Relaxed structures: Sn2ZnO3

Sheets with different numbers of layers were taken from layered Sn2ZnO3, stacked as in the bulk. Each sheet stands free in vacuum, and its atoms and in-plane lattice relaxed.

Sn2ZnO3 (P21/m), relaxed in PBE+D3(BJ):
{"group": "P2_1/m", "cell": {"a": 6.048, "b": 4.053, "c": 8.538, "beta": 96.51}, "sites": [["O", "2e", 0.1008, 0.25, 0.4336], ["O", "2e", 0.2086, 0.75, 0.2483], ["O", "2e", 0.3828, 0.25, 0.0761], ["Sn", "2e", 0.0633, 0.25, 0.1716], ["Sn", "2e", 0.2456, 0.75, 0.5041], ["Zn", "2e", 0.4464, 0.75, 0.1073]]}

A sheet of Sn2ZnO3 (P21/m), 1 layer, relaxed in PBE+D3(BJ):
12
Lattice="3.7694 0 0 0 11.5898 0 0 0 15.4705" pbc="T T F"
Sn 2.827 0.979 6.233
Sn 2.827 4.849 6.667
O 2.827 10.441 7.026
O 0.942 0.891 7.454
O 2.827 2.807 7.599
Zn 2.827 8.571 7.66
Zn 0.942 10.557 7.81
O 0.942 4.731 7.871
O 2.827 6.647 8.017
O 0.942 8.687 8.444
Sn 0.942 2.689 8.804
Sn 0.942 6.559 9.238

A sheet of Sn2ZnO3 (P21/m), 2 layers, relaxed in PBE+D3(BJ):
24
Lattice="4.0773 0 0 0 10.9464 0 0 0 20.1296" pbc="T T F"
Sn 3.058 0.956 6.341
Sn 3.058 4.528 6.527
O 1.019 0.949 7.384
O 3.058 10.016 7.437
O 1.019 4.448 7.532
Zn 3.058 8.074 7.658
O 3.058 2.684 7.756
Zn 1.019 10.018 7.938
O 3.058 6.14 8.005
O 1.019 8.053 8.016
Sn 1.019 2.612 8.777
Sn 1.019 6.086 9.008
Sn 3.058 8.153 11.121
Sn 3.058 0.681 11.353
O 3.058 6.186 12.114
O 1.019 8.099 12.125
Zn 3.058 4.222 12.192
O 1.019 0.609 12.373
Zn 1.019 6.165 12.472
O 3.058 9.791 12.598
O 3.058 2.344 12.746
O 1.019 4.223 12.693
Sn 1.019 9.711 13.602
Sn 1.019 2.337 13.789
